YAlO3 (C2/m)

YAlO3 was derived from InAlO3 (Cm; itself made from Al2O3 by substitution) by replacing In by Y.

The geometry is from PBE (VASP, 520 eV cutoff) under symmetry constraints. Single-point runs followed with the hybrid PBE0@PBE (GPAW). Values from the machine-learned potential MACE-MPA-0+D3(BJ) follow a separate relaxation.

Computing times, on virtual CPUs of a shared server
Method | k-points | One run
PBE (VASP) | 8×4×8 | not given
r2SCAN+rVV10 (VASP) | 8×4×8 | not given
PBE0@PBE (GPAW) | 5×3×5 | 26 min on 4 CPUs
MACE-MPA-0+D3(BJ) | n/a | under 1 s on 1 CPU
One run is the wall time to compute the 10-atom cell from scratch, at fixed geometry with those k-points, plus any analysis of its bands, orbitals and charges, which differs between methods.

A machine-learned potential finds that this structure, once disturbed, distorts and gains at least 129 meV per atom.

The crystal is monoclinic (C2/m). Its primitive cell in extended XYZ format, in Å:
10
Lattice="0 0 3.1911 -6.1727 -0.2494 0 0.5066 -5.722 -1.5955" pbc="T T T"
O -0.728 -2.542 0
O -4.936 -4.293 1.596
O -0.414 -5.544 0
O -4.112 -0.264 1.596
O -2.38 -4.042 1.596
O -3.71 -2.349 0
Al -0.571 -4.043 1.596
Al -3.658 -4.168 0
Y -5.455 -0.951 0
Y -2.366 -1.662 1.596

Property | Method and value
Band gap (eV) | PBE gives 4.01, PBE0@PBE gives 6.59
Formation energy (eV/atom) | PBE gives −3.125, MACE-MPA-0+D3(BJ) gives −3.324
Volume per atom (Å³) | PBE gives 11.31, MACE-MPA-0+D3(BJ) gives 11.20
Bulk modulus (GPa) | MACE-MPA-0+D3(BJ) gives 165

In PBE the gap is indirect; the valence edge is mainly O p; the conduction edge is mainly Y d and O p.

A sample of this composition has been made, with a cell that fits Pnma (quoted by Hernández-Rodríguez et al., 2017).

At 0 K, MACE-MPA-0+D3(BJ) finds it unstable, with imaginary vibration at the zone centre (down to 228i cm⁻¹).